Relaxed structures: Ta6NbVC4

In Ta6NbVC4, one V atom in 4 was replaced by Cr, Mo or W. All runs used one cell of 48 atoms, in which the atoms and the lattice relaxed.

Ta6NbVC4 (P3m1), relaxed in PBEsol:
{"group": "P3m1", "cell": {"a": 3.078, "c": 19.446}, "sites": [["C", "1b", "1/3", "2/3", 0.2488], ["C", "1b", "1/3", "2/3", 0.5028], ["C", "1b", "1/3", "2/3", 0.7569], ["C", "1b", "1/3", "2/3", 0.9952], ["Nb", "1a", 0, 0, 0.9307], ["Ta", "1a", 0, 0, 0.1845], ["Ta", "1a", 0, 0, 0.4385], ["Ta", "1a", 0, 0, 0.6925], ["Ta", "1c", "2/3", "1/3", 0.059], ["Ta", "1c", "2/3", "1/3", 0.3131], ["Ta", "1c", "2/3", "1/3", 0.5671], ["V", "1c", "2/3", "1/3", 0.811]]}

Ta6NbVC4 (P3m1), relaxed in B3LYP:
{"group": "P3m1", "cell": {"a": 3.111, "c": 19.683}, "sites": [["C", "1b", "1/3", "2/3", 0.2487], ["C", "1b", "1/3", "2/3", 0.5026], ["C", "1b", "1/3", "2/3", 0.7575], ["C", "1b", "1/3", "2/3", 0.9954], ["Nb", "1a", 0, 0, 0.9307], ["Ta", "1a", 0, 0, 0.1845], ["Ta", "1a", 0, 0, 0.4381], ["Ta", "1a", 0, 0, 0.6923], ["Ta", "1c", "2/3", "1/3", 0.059], ["Ta", "1c", "2/3", "1/3", 0.313], ["Ta", "1c", "2/3", "1/3", 0.5668], ["V", "1c", "2/3", "1/3", 0.8113]]}

Ta6NbVC4 (P3m1), relaxed in HSE06:
{"group": "P3m1", "cell": {"a": 3.081, "c": 19.539}, "sites": [["C", "1c", "2/3", "1/3", 0.2487], ["C", "1c", "2/3", "1/3", 0.5026], ["C", "1c", "2/3", "1/3", 0.7578], ["C", "1c", "2/3", "1/3", 0.995], ["Nb", "1a", 0, 0, 0.9308], ["Ta", "1a", 0, 0, 0.1846], ["Ta", "1a", 0, 0, 0.4383], ["Ta", "1a", 0, 0, 0.6925], ["Ta", "1b", "1/3", "2/3", 0.0587], ["Ta", "1b", "1/3", "2/3", 0.3128], ["Ta", "1b", "1/3", "2/3", 0.5668], ["V", "1b", "1/3", "2/3", 0.8112]]}

Cr substituting for V in Ta6NbVC4 (P3m1), 1 in 4, spin-polarized, relaxed in PBEsol:
{"group": "P3m1", "cell": {"a": 6.155, "c": 19.415}, "sites": [["C", "1c", "2/3", "1/3", 0.2487], ["C", "1c", "2/3", "1/3", 0.503], ["C", "1c", "2/3", "1/3", 0.7573], ["C", "1c", "2/3", "1/3", 0.9945], ["C", "3d", 0.1662, 0.3324, 0.7578], ["C", "3d", 0.1666, 0.3332, 0.2487], ["C", "3d", 0.1666, 0.3332, 0.9947], ["C", "3d", 0.1668, 0.3335, 0.5032], ["Cr", "1a", 0, 0, 0.8087], ["Nb", "1b", "1/3", "2/3", 0.9306], ["Nb", "3d", 0.3326, 0.1663, 0.9298], ["Ta", "1a", 0, 0, 0.0584], ["Ta", "1a", 0, 0, 0.3131], ["Ta", "1a", 0, 0, 0.5676], ["Ta", "1b", "1/3", "2/3", 0.1844], ["Ta", "1b", "1/3", "2/3", 0.4387], ["Ta", "1b", "1/3", "2/3", 0.6934], ["Ta", "3d", 0.0001, 0.5, 0.313], ["Ta", "3d", 0.3329, 0.1665, 0.6932], ["Ta", "3d", 0.3332, 0.1666, 0.4388], ["Ta", "3d", 0.3333, 0.1667, 0.1843], ["Ta", "3d", 0.5, 0.0001, 0.5675], ["Ta", "3d", 0.5002, 0.0004, 0.0584], ["V", "3d", 0.0007, 0.5004, 0.8114]]}

Mo substituting for V in Ta6NbVC4 (P3m1), 1 in 4, relaxed in PBEsol:
{"group": "P3m1", "cell": {"a": 6.161, "c": 19.486}, "sites": [["C", "1c", "2/3", "1/3", 0.249], ["C", "1c", "2/3", "1/3", 0.5023], ["C", "1c", "2/3", "1/3", 0.7564], ["C", "1c", "2/3", "1/3", 0.9963], ["C", "3d", 0.1666, 0.3332, 0.249], ["C", "3d", 0.1667, 0.3334, 0.5024], ["C", "3d", 0.1668, 0.3337, 0.996], ["C", "3d", 0.1688, 0.3376, 0.7556], ["Mo", "1a", 0, 0, 0.8127], ["Nb", "1b", "1/3", "2/3", 0.9316], ["Nb", "3d", 0.3341, 0.167, 0.9318], ["Ta", "1a", 0, 0, 0.0594], ["Ta", "1a", 0, 0, 0.3131], ["Ta", "1a", 0, 0, 0.5666], ["Ta", "1b", "1/3", "2/3", 0.1849], ["Ta", "1b", "1/3", "2/3", 0.4383], ["Ta", "1b", "1/3", "2/3", 0.6915], ["Ta", "3d", 0, 0.5, 0.313], ["Ta", "3d", 0.0002, 0.5001, 0.0596], ["Ta", "3d", 0.3332, 0.1666, 0.4383], ["Ta", "3d", 0.3334, 0.1667, 0.1849], ["Ta", "3d", 0.3342, 0.1671, 0.6918], ["Ta", "3d", 0.5, 0, 0.5664], ["V", "3d", 0.0002, 0.5001, 0.8105]]}

W substituting for V in Ta6NbVC4 (P3m1), 1 in 4, relaxed in PBEsol:
{"group": "P3m1", "cell": {"a": 6.16, "c": 19.491}, "sites": [["C", "1c", "2/3", "1/3", 0.249], ["C", "1c", "2/3", "1/3", 0.5023], ["C", "1c", "2/3", "1/3", 0.7562], ["C", "1c", "2/3", "1/3", 0.9965], ["C", "3d", 0.1666, 0.3332, 0.249], ["C", "3d", 0.1667, 0.3334, 0.5023], ["C", "3d", 0.1668, 0.3335, 0.996], ["C", "3d", 0.1681, 0.3363, 0.7557], ["Nb", "1b", "1/3", "2/3", 0.9318], ["Nb", "3d", 0.3341, 0.1671, 0.9318], ["Ta", "1a", 0, 0, 0.0595], ["Ta", "1a", 0, 0, 0.3131], ["Ta", "1a", 0, 0, 0.5665], ["Ta", "1b", "1/3", "2/3", 0.1849], ["Ta", "1b", "1/3", "2/3", 0.4382], ["Ta", "1b", "1/3", "2/3", 0.6919], ["Ta", "3d", 0.0001, 0.5, 0.5664], ["Ta", "3d", 0.0002, 0.5001, 0.0597], ["Ta", "3d", 0.3332, 0.1666, 0.4382], ["Ta", "3d", 0.3334, 0.1667, 0.1849], ["Ta", "3d", 0.3346, 0.1673, 0.6914], ["Ta", "3d", 0.5, 0, 0.313], ["V", "3d", 0.5004, 0.0008, 0.8106], ["W", "1a", 0, 0, 0.8131]]}
